Computed properties of Mg4S5O3 (R3)

This crystal was built from MgO2 (Pa-3) by replacing 62.5% of the O by S in an ordered pattern.

Structure relaxed by r2SCAN in our DFT code. Also run on that structure: the hybrid HSE06 (VASP). Relaxed separately: PBEsol (our DFT code).

Computing times, on virtual CPUs of a shared AMD EPYC server
Method | k-points | One run
r2SCAN (our DFT code) | 5×5×5 | 51 s on 1 CPU
PBEsol (our DFT code) | 5×5×5 | 22 s on 1 CPU
r2SCAN+D3(BJ)-ATM (our DFT code) | 5×5×5 | 28 s on 1 CPU
LMBJ (VASP) | 5×5×5 | not given
HSE03 (VASP) | 3×3×3 | not given
HSE06 (VASP) | 3×3×3 | not given
HSE06+BSE (VASP) | 5×5×5 | not given
One run is the wall time to compute the 12-atom cell from scratch, at fixed geometry with those k-points, plus any analysis of its bands, orbitals and charges, which differs between methods. The time of a method with +BSE in its name includes its semilocal bands and screening, but not the run whose gap it borrows.

The formation energy's elemental references include the S8 molecule.

data_Mg4S5O3
_symmetry_space_group_name_H-M 'R3'
_symmetry_Int_Tables_number 146
_cell_length_a 7.997
_cell_length_b 7.997
_cell_length_c 9.732
_cell_angle_alpha 90
_cell_angle_beta 90
_cell_angle_gamma 120
loop_
_atom_site_label
_atom_site_fract_x
_atom_site_fract_y
_atom_site_fract_z
S1 0 0 0.3911
S2 0 0 0.6025
S3 0.3862 0.1004 0.1991
O1 0.2705 0.2189 0.1343
Mg1 0 0 0.0339
Mg2 0.2202 0.3294 0.3242

Band gap (eV): r2SCAN gives 2.37, HSE06 gives 3.23, PBEsol gives 1.91
Formation energy (eV/atom): r2SCAN gives −1.385, PBEsol gives −1.284
Volume per atom (Å³): r2SCAN gives 14.97, PBEsol gives 14.74
Mean static permittivity: r2SCAN gives 10.9, PBEsol gives 11.7
Bulk modulus (GPa): PBEsol gives 80
Harmonic-mean hole mass (m_e): r2SCAN gives 1.58, PBEsol gives 1.57

In r2SCAN the gap is indirect; the valence edge is mainly S p. Excitons were added by the Bethe-Salpeter equation (HSE06+BSE, in VASP), on r2SCAN bands moved rigidly to the gap of HSE06. In tests, such excitons' binding energies lay 10 to 90% above those of published calculations. The ions are held still. In a polar crystal their screening weakens the real binding, at times severalfold if it is well under 1 eV. In HSE06+BSE, the lowest direct exciton's binding energy is 0.84 eV. The binding energy counts from the smallest direct gap, and that exciton is dark or weak.

At 0 K, r2SCAN finds no imaginary vibration at the zone centre. Its r2SCAN energy of mixing from MgO2 and MgS2 in the Pa-3 structure is +28 meV/atom.